Relaxed structures: Ge5Si7

In Ge5Si7, one Si atom in 28 (site 3 of 7) was replaced by B, P or Co. All runs used one cell of 48 atoms, in which the atoms and the lattice relaxed.

Ge5Si7 (Pmm2), relaxed in r2SCAN:
{"group": "Pmm2", "cell": {"a": 3.909, "b": 3.914, "c": 16.571}, "sites": [["Ge", "1a", 0, 0, 0.7533], ["Ge", "1b", 0, 0.5, 0.4985], ["Ge", "1c", 0.5, 0, 0.0014], ["Ge", "1c", 0.5, 0, 0.3311], ["Ge", "1c", 0.5, 0, 0.6656], ["Si", "1a", 0, 0, 0.0855], ["Si", "1a", 0, 0, 0.4148], ["Si", "1b", 0, 0.5, 0.1662], ["Si", "1b", 0, 0.5, 0.8369], ["Si", "1d", 0.5, 0.5, 0.247], ["Si", "1d", 0.5, 0.5, 0.5824], ["Si", "1d", 0.5, 0.5, 0.9174]]}

Ge5Si7 (Pmm2), relaxed in r2SCAN+rVV10:
{"group": "Pmm2", "cell": {"a": 3.9, "b": 3.906, "c": 16.532}, "sites": [["Ge", "1a", 0, 0, 0.4985], ["Ge", "1b", 0, 0.5, 0.7532], ["Ge", "1d", 0.5, 0.5, 0.0013], ["Ge", "1d", 0.5, 0.5, 0.3311], ["Ge", "1d", 0.5, 0.5, 0.6656], ["Si", "1a", 0, 0, 0.1662], ["Si", "1a", 0, 0, 0.8368], ["Si", "1b", 0, 0.5, 0.0854], ["Si", "1b", 0, 0.5, 0.4149], ["Si", "1c", 0.5, 0, 0.2471], ["Si", "1c", 0.5, 0, 0.5824], ["Si", "1c", 0.5, 0, 0.9173]]}

Ge5Si7 (Pmm2), relaxed in LC-ωPBE:
{"group": "Pmm2", "cell": {"a": 3.854, "b": 3.86, "c": 16.388}, "sites": [["Ge", "1a", 0, 0, 0.5011], ["Ge", "1c", 0.5, 0, 0.2475], ["Ge", "1d", 0.5, 0.5, 0.3341], ["Ge", "1d", 0.5, 0.5, 0.6684], ["Ge", "1d", 0.5, 0.5, 0.9988], ["Si", "1a", 0, 0, 0.1638], ["Si", "1a", 0, 0, 0.8336], ["Si", "1b", 0, 0.5, 0.0828], ["Si", "1b", 0, 0.5, 0.4175], ["Si", "1b", 0, 0.5, 0.7524], ["Si", "1c", 0.5, 0, 0.5849], ["Si", "1c", 0.5, 0, 0.9151]]}

B substituting for Si (site 3 of 7) in Ge5Si7 (Pmm2), 1 in 28, relaxed in r2SCAN:
{"group": "Fmm2", "cell": {"a": 7.756, "b": 15.55, "c": 33.075}, "sites": [["B", "4a", 0, 0, 0.043], ["Ge", "4a", 0, 0, 0.3738], ["Ge", "4a", 0, 0, 0.8736], ["Ge", "8b", 0.25, 0.25, 0.0006], ["Ge", "8c", 0, 0.1122, 0.0797], ["Ge", "8c", 0, 0.1227, 0.4191], ["Ge", "8c", 0, 0.125, 0.9178], ["Ge", "8c", 0, 0.1253, 0.7488], ["Ge", "8c", 0, 0.1254, 0.584], ["Ge", "8c", 0, 0.1262, 0.2486], ["Ge", "8c", 0, 0.2486, 0.3749], ["Ge", "8d", 0.2264, 0, 0.0054], ["Si", "4a", 0, 0, 0.2071], ["Si", "4a", 0, 0, 0.5419], ["Si", "4a", 0, 0, 0.707], ["Si", "8b", 0.25, 0.25, 0.1648], ["Si", "8b", 0.25, 0.25, 0.3323], ["Si", "8c", 0, 0.2466, 0.0432], ["Si", "8c", 0, 0.249, 0.7059], ["Si", "8d", 0.2497, 0, 0.3314], ["Si", "8d", 0.2498, 0, 0.6662], ["Si", "16e", 0.245, 0.1237, 0.1249], ["Si", "16e", 0.2472, 0.122, 0.9608], ["Si", "16e", 0.25, 0.1257, 0.2914]]}

B substituting for Si (site 3 of 7) in Ge5Si7 (Pmm2), 1 in 28, relaxed in PBEsol:
{"group": "Fmm2", "cell": {"a": 7.745, "b": 15.53, "c": 33.027}, "sites": [["B", "4a", 0, 0, 0.043], ["Ge", "4a", 0, 0, 0.3737], ["Ge", "4a", 0, 0, 0.8735], ["Ge", "8b", 0.25, 0.25, 0.0007], ["Ge", "8c", 0, 0.1116, 0.0796], ["Ge", "8c", 0, 0.1224, 0.4192], ["Ge", "8c", 0, 0.1249, 0.9178], ["Ge", "8c", 0, 0.1253, 0.5841], ["Ge", "8c", 0, 0.1253, 0.7488], ["Ge", "8c", 0, 0.1264, 0.2485], ["Ge", "8c", 0, 0.2484, 0.375], ["Ge", "8d", 0.2253, 0, 0.0058], ["Si", "4a", 0, 0, 0.207], ["Si", "4a", 0, 0, 0.5418], ["Si", "4a", 0, 0, 0.707], ["Si", "8b", 0.25, 0.25, 0.1646], ["Si", "8b", 0.25, 0.25, 0.3323], ["Si", "8c", 0, 0.2465, 0.0434], ["Si", "8c", 0, 0.2488, 0.7057], ["Si", "8d", 0.2496, 0, 0.3312], ["Si", "8d", 0.2499, 0, 0.6662], ["Si", "16e", 0.2443, 0.1236, 0.1249], ["Si", "16e", 0.247, 0.1216, 0.961], ["Si", "16e", 0.2499, 0.1258, 0.2913]]}

B substituting for Si (site 3 of 7) in Ge5Si7 (Pmm2), 1 in 28, relaxed in r2SCAN+rVV10:
{"group": "Fmm2", "cell": {"a": 7.738, "b": 15.515, "c": 33.0}, "sites": [["B", "4a", 0, 0, 0.043], ["Ge", "4a", 0, 0, 0.3738], ["Ge", "4a", 0, 0, 0.8736], ["Ge", "8b", 0.25, 0.25, 0.0006], ["Ge", "8c", 0, 0.1121, 0.0797], ["Ge", "8c", 0, 0.1226, 0.4191], ["Ge", "8c", 0, 0.1249, 0.9178], ["Ge", "8c", 0, 0.1253, 0.7489], ["Ge", "8c", 0, 0.1254, 0.584], ["Ge", "8c", 0, 0.1262, 0.2486], ["Ge", "8c", 0, 0.2485, 0.375], ["Ge", "8d", 0.2262, 0, 0.0055], ["Si", "4a", 0, 0, 0.2071], ["Si", "4a", 0, 0, 0.5418], ["Si", "4a", 0, 0, 0.7071], ["Si", "8b", 0.25, 0.25, 0.1647], ["Si", "8b", 0.25, 0.25, 0.3324], ["Si", "8c", 0, 0.2466, 0.0432], ["Si", "8c", 0, 0.2489, 0.7059], ["Si", "8d", 0.2496, 0, 0.3314], ["Si", "8d", 0.2499, 0, 0.6662], ["Si", "16e", 0.2449, 0.1236, 0.1248], ["Si", "16e", 0.2472, 0.1219, 0.9608], ["Si", "16e", 0.25, 0.1257, 0.2914]]}

P substituting for Si (site 3 of 7) in Ge5Si7 (Pmm2), 1 in 28, relaxed in r2SCAN:
{"group": "Fmm2", "cell": {"a": 7.842, "b": 15.626, "c": 33.015}, "sites": [["Ge", "4a", 0, 0, 0.3731], ["Ge", "4a", 0, 0, 0.8729], ["Ge", "8b", 0.25, 0.25, 0.0008], ["Ge", "8c", 0, 0.124, 0.4177], ["Ge", "8c", 0, 0.1247, 0.9171], ["Ge", "8c", 0, 0.1253, 0.0848], ["Ge", "8c", 0, 0.1253, 0.7493], ["Ge", "8c", 0, 0.1254, 0.249], ["Ge", "8c", 0, 0.1259, 0.5848], ["Ge", "8c", 0, 0.2495, 0.3735], ["Ge", "8d", 0.2459, 0, 0.5009], ["P", "4a", 0, 0, 0.0426], ["Si", "4a", 0, 0, 0.2071], ["Si", "4a", 0, 0, 0.5437], ["Si", "4a", 0, 0, 0.7074], ["Si", "8b", 0.25, 0.25, 0.1664], ["Si", "8b", 0.25, 0.25, 0.3316], ["Si", "8c", 0, 0.2497, 0.7066], ["Si", "8c", 0, 0.2497, 0.0422], ["Si", "8d", 0.2495, 0, 0.6672], ["Si", "8d", 0.2497, 0, 0.3312], ["Si", "16e", 0.2489, 0.1252, 0.959], ["Si", "16e", 0.2491, 0.124, 0.6265], ["Si", "16e", 0.2498, 0.1254, 0.2912]]}

P substituting for Si (site 3 of 7) in Ge5Si7 (Pmm2), 1 in 28, relaxed in PBEsol:
{"group": "Fmm2", "cell": {"a": 7.836, "b": 15.612, "c": 32.954}, "sites": [["Ge", "4a", 0, 0, 0.1271], ["Ge", "4a", 0, 0, 0.6273], ["Ge", "8b", 0.25, 0.25, 0.4992], ["Ge", "8c", 0, 0.1237, 0.0822], ["Ge", "8c", 0, 0.1247, 0.583], ["Ge", "8c", 0, 0.1252, 0.4151], ["Ge", "8c", 0, 0.1254, 0.7508], ["Ge", "8c", 0, 0.1256, 0.251], ["Ge", "8c", 0, 0.1261, 0.915], ["Ge", "8c", 0, 0.2493, 0.1266], ["Ge", "8d", 0.2465, 0, 0.999], ["P", "4a", 0, 0, 0.4573], ["Si", "4a", 0, 0, 0.2929], ["Si", "4a", 0, 0, 0.7926], ["Si", "4a", 0, 0, 0.9561], ["Si", "8b", 0.25, 0.25, 0.1684], ["Si", "8b", 0.25, 0.25, 0.3337], ["Si", "8c", 0, 0.2496, 0.7935], ["Si", "8c", 0, 0.2497, 0.4578], ["Si", "8d", 0.2495, 0, 0.8326], ["Si", "8d", 0.2496, 0, 0.169], ["Si", "16e", 0.2485, 0.1252, 0.541], ["Si", "16e", 0.2492, 0.1239, 0.8733], ["Si", "16e", 0.2498, 0.1255, 0.2089]]}

P substituting for Si (site 3 of 7) in Ge5Si7 (Pmm2), 1 in 28, relaxed in r2SCAN+rVV10:
{"group": "Fmm2", "cell": {"a": 7.824, "b": 15.592, "c": 32.932}, "sites": [["Ge", "4a", 0, 0, 0.1269], ["Ge", "4a", 0, 0, 0.6271], ["Ge", "8b", 0.25, 0.25, 0.4993], ["Ge", "8c", 0, 0.1238, 0.0823], ["Ge", "8c", 0, 0.1247, 0.5829], ["Ge", "8c", 0, 0.1253, 0.4153], ["Ge", "8c", 0, 0.1253, 0.7507], ["Ge", "8c", 0, 0.1255, 0.2509], ["Ge", "8c", 0, 0.126, 0.9152], ["Ge", "8c", 0, 0.2495, 0.1264], ["Ge", "8d", 0.2462, 0, 0.9991], ["P", "4a", 0, 0, 0.4575], ["Si", "4a", 0, 0, 0.2928], ["Si", "4a", 0, 0, 0.7926], ["Si", "4a", 0, 0, 0.9563], ["Si", "8b", 0.25, 0.25, 0.1683], ["Si", "8b", 0.25, 0.25, 0.3337], ["Si", "8c", 0, 0.2496, 0.7934], ["Si", "8c", 0, 0.2497, 0.4579], ["Si", "8d", 0.2496, 0, 0.8327], ["Si", "8d", 0.2497, 0, 0.1688], ["Si", "16e", 0.2487, 0.1252, 0.541], ["Si", "16e", 0.2492, 0.124, 0.8735], ["Si", "16e", 0.2498, 0.1254, 0.2088]]}

P substituting for Si (site 3 of 7) in Ge5Si7 (Pmm2), 1 in 28, relaxed in HSE06:
{"group": "Fmm2", "cell": {"a": 7.833, "b": 15.625, "c": 33.112}, "sites": [["Ge", "4a", 0, 0, 0.1269], ["Ge", "4a", 0, 0, 0.6271], ["Ge", "8b", 0.25, 0.25, 0.4993], ["Ge", "8c", 0, 0.1239, 0.0823], ["Ge", "8c", 0, 0.1247, 0.583], ["Ge", "8c", 0, 0.1251, 0.4152], ["Ge", "8c", 0, 0.1253, 0.7507], ["Ge", "8c", 0, 0.1254, 0.251], ["Ge", "8c", 0, 0.1261, 0.9151], ["Ge", "8c", 0, 0.2495, 0.1266], ["Ge", "8d", 0.2464, 0, 0.999], ["P", "4a", 0, 0, 0.4574], ["Si", "4a", 0, 0, 0.2929], ["Si", "4a", 0, 0, 0.7926], ["Si", "4a", 0, 0, 0.9562], ["Si", "8b", 0.25, 0.25, 0.1685], ["Si", "8b", 0.25, 0.25, 0.3336], ["Si", "8c", 0, 0.2496, 0.7934], ["Si", "8c", 0, 0.2496, 0.4578], ["Si", "8d", 0.2495, 0, 0.8328], ["Si", "8d", 0.2497, 0, 0.1689], ["Si", "16e", 0.2487, 0.1251, 0.541], ["Si", "16e", 0.2492, 0.124, 0.8733], ["Si", "16e", 0.2498, 0.1253, 0.2088]]}

Co substituting for Si (site 3 of 7) in Ge5Si7 (Pmm2), 1 in 28, spin-polarized, relaxed in r2SCAN:
{"group": "Fmm2", "cell": {"a": 7.833, "b": 15.624, "c": 33.008}, "sites": [["Co", "4a", 0, 0, 0.0426], ["Ge", "4a", 0, 0, 0.3736], ["Ge", "4a", 0, 0, 0.8734], ["Ge", "8b", 0.25, 0.25, 0.0007], ["Ge", "8c", 0, 0.1225, 0.0825], ["Ge", "8c", 0, 0.1244, 0.4179], ["Ge", "8c", 0, 0.1246, 0.9176], ["Ge", "8c", 0, 0.1248, 0.5846], ["Ge", "8c", 0, 0.125, 0.7491], ["Ge", "8c", 0, 0.1252, 0.2491], ["Ge", "8c", 0, 0.2499, 0.3738], ["Ge", "8d", 0.2449, 0, 0.0032], ["Si", "4a", 0, 0, 0.207], ["Si", "4a", 0, 0, 0.5427], ["Si", "4a", 0, 0, 0.7069], ["Si", "8b", 0.25, 0.25, 0.1662], ["Si", "8b", 0.25, 0.25, 0.3318], ["Si", "8c", 0, 0.2497, 0.7067], ["Si", "8c", 0, 0.2498, 0.5423], ["Si", "8d", 0.2497, 0, 0.1665], ["Si", "8d", 0.2499, 0, 0.3316], ["Si", "16e", 0.2484, 0.1245, 0.1257], ["Si", "16e", 0.249, 0.1238, 0.9596], ["Si", "16e", 0.25, 0.1252, 0.2913]]}

Co substituting for Si (site 3 of 7) in Ge5Si7 (Pmm2), 1 in 28, spin-polarized, relaxed in PBEsol (doubtful):
{"group": "Fmm2", "cell": {"a": 7.837, "b": 15.558, "c": 32.908}, "sites": [["Co", "4a", 0, 0, 0.0403], ["Ge", "4a", 0, 0, 0.3734], ["Ge", "4a", 0, 0, 0.8732], ["Ge", "8b", 0.25, 0.25, 0.0009], ["Ge", "8c", 0, 0.1162, 0.0817], ["Ge", "8c", 0, 0.1239, 0.4182], ["Ge", "8c", 0, 0.1243, 0.918], ["Ge", "8c", 0, 0.1252, 0.7492], ["Ge", "8c", 0, 0.1256, 0.249], ["Ge", "8c", 0, 0.126, 0.5848], ["Ge", "8c", 0, 0.25, 0.3741], ["Ge", "8d", 0.2445, 0, 0.0044], ["Si", "4a", 0, 0, 0.2068], ["Si", "4a", 0, 0, 0.543], ["Si", "4a", 0, 0, 0.7071], ["Si", "8b", 0.25, 0.25, 0.1658], ["Si", "8b", 0.25, 0.25, 0.3321], ["Si", "8c", 0, 0.2477, 0.0425], ["Si", "8c", 0, 0.2493, 0.7063], ["Si", "8d", 0.2494, 0, 0.6667], ["Si", "8d", 0.2498, 0, 0.3314], ["Si", "16e", 0.2476, 0.124, 0.1255], ["Si", "16e", 0.249, 0.1234, 0.9599], ["Si", "16e", 0.2498, 0.1254, 0.2912]]}

Co substituting for Si (site 3 of 7) in Ge5Si7 (Pmm2), 1 in 28, spin-polarized, relaxed in r2SCAN+rVV10:
{"group": "Fmm2", "cell": {"a": 7.816, "b": 15.587, "c": 32.921}, "sites": [["Co", "4a", 0, 0, 0.0426], ["Ge", "4a", 0, 0, 0.3736], ["Ge", "4a", 0, 0, 0.8734], ["Ge", "8b", 0.25, 0.25, 0.0007], ["Ge", "8c", 0, 0.1223, 0.0824], ["Ge", "8c", 0, 0.1243, 0.4179], ["Ge", "8c", 0, 0.1246, 0.9176], ["Ge", "8c", 0, 0.1248, 0.5846], ["Ge", "8c", 0, 0.125, 0.7492], ["Ge", "8c", 0, 0.1253, 0.2491], ["Ge", "8c", 0, 0.2499, 0.3739], ["Ge", "8d", 0.2446, 0, 0.0033], ["Si", "4a", 0, 0, 0.207], ["Si", "4a", 0, 0, 0.5427], ["Si", "4a", 0, 0, 0.7069], ["Si", "8b", 0.25, 0.25, 0.1662], ["Si", "8b", 0.25, 0.25, 0.3319], ["Si", "8c", 0, 0.2496, 0.7067], ["Si", "8c", 0, 0.2498, 0.5423], ["Si", "8d", 0.2497, 0, 0.1665], ["Si", "8d", 0.2498, 0, 0.3316], ["Si", "16e", 0.2482, 0.1245, 0.1256], ["Si", "16e", 0.2489, 0.1238, 0.9596], ["Si", "16e", 0.25, 0.1252, 0.2913]]}

Co substituting for Si (site 3 of 7) in Ge5Si7 (Pmm2), 1 in 28, spin-polarized, relaxed in HSE06:
{"group": "Fmm2", "cell": {"a": 7.837, "b": 15.656, "c": 33.12}, "sites": [["Co", "4a", 0, 0, 0.0427], ["Ge", "4a", 0, 0, 0.3734], ["Ge", "4a", 0, 0, 0.8733], ["Ge", "8b", 0.25, 0.25, 0.0007], ["Ge", "8c", 0, 0.1246, 0.9174], ["Ge", "8c", 0, 0.1248, 0.7492], ["Ge", "8c", 0, 0.1248, 0.2492], ["Ge", "8c", 0, 0.1248, 0.5849], ["Ge", "8c", 0, 0.1251, 0.4172], ["Ge", "8c", 0, 0.1259, 0.0838], ["Ge", "8c", 0, 0.2497, 0.8733], ["Ge", "8d", 0.2488, 0, 0.5018], ["Si", "4a", 0, 0, 0.207], ["Si", "4a", 0, 0, 0.5431], ["Si", "4a", 0, 0, 0.7068], ["Si", "8b", 0.25, 0.25, 0.1669], ["Si", "8b", 0.25, 0.25, 0.3314], ["Si", "8c", 0, 0.2491, 0.5424], ["Si", "8c", 0, 0.2499, 0.7071], ["Si", "8d", 0.2496, 0, 0.1666], ["Si", "8d", 0.2499, 0, 0.3315], ["Si", "16e", 0.2487, 0.1251, 0.1263], ["Si", "16e", 0.2499, 0.125, 0.2912], ["Si", "16e", 0.25, 0.1245, 0.4592]]}
